Li2CdSiSe2STe (Cm)

This crystal was built from Cu2CdSiSe3Te (Cm) by replacing Cu by Li, then replacing 33.3% of the Se by S in an ordered pattern.

Method
Structure relaxed by r2SCAN in our DFT code. Also run on that structure: the hybrid HSE06 (our DFT code). Relaxed separately: PBEsol (our DFT code).

Computing times, on virtual CPUs of a shared AMD EPYC server
Method | k-points | One run
r2SCAN (our DFT code) | 5×5×5 | 78 s on 1 CPU
PBEsol (our DFT code) | 5×5×5 | 53 s on 1 CPU
r2SCAN+D3(BJ) (GPAW) | 5×5×5 | not given
HSE06 (our DFT code) | 3×3×3 | 46 s on 1 CPU
DD-RSH-CAM+SOC (our DFT code) | 3×3×3 | 4.4 min on 2 CPUs
One run is the wall time to compute the 8-atom cell from scratch, at fixed geometry with those k-points, plus any analysis of its bands, orbitals and charges, which differs between methods. One run of DD-RSH-CAM+SOC (our DFT code) leaves out the run for its permittivity.

Spin-orbit coupling is left out of the properties listed below, though the crystal holds Te. The formation energy's elemental references include the S8 molecule.

Structure
The crystal is monoclinic (Cm). Its primitive cell in extended XYZ format, in Å:
8
Lattice="4.1099 -4.0858 0.037 4.1099 4.0858 0.037 -3.9766 0 5.7922" pbc="T T T"
Si 6.087 0 2.882
Li 0.185 -2.306 5.79
Li 0.185 2.306 5.79
S 4.386 0 4.173
Se 2.078 2.289 1.43
Se 2.078 -2.289 1.43
Cd 2.165 0 2.853
Te -0.194 0 4.41

Properties
Band gap (eV): r2SCAN gives 2.06, HSE06 gives 2.54, PBEsol gives 1.60
Formation energy (eV/atom): r2SCAN gives −0.918, PBEsol gives −0.763
Volume per atom (Å³): r2SCAN gives 24.47, PBEsol gives 23.84
Mean static permittivity: r2SCAN gives 8.4, PBEsol gives 9.1
Bulk modulus (GPa): PBEsol gives 38
Harmonic-mean electron mass (m_e): r2SCAN gives 0.217, PBEsol gives 0.195

In r2SCAN the gap is indirect; the valence edge is mainly Te p and Se p. MS1 in the program VASP has no result, as its relaxation didn't settle in 14 steps.

Stability
At 0 K, r2SCAN finds no imaginary vibration at the zone centre.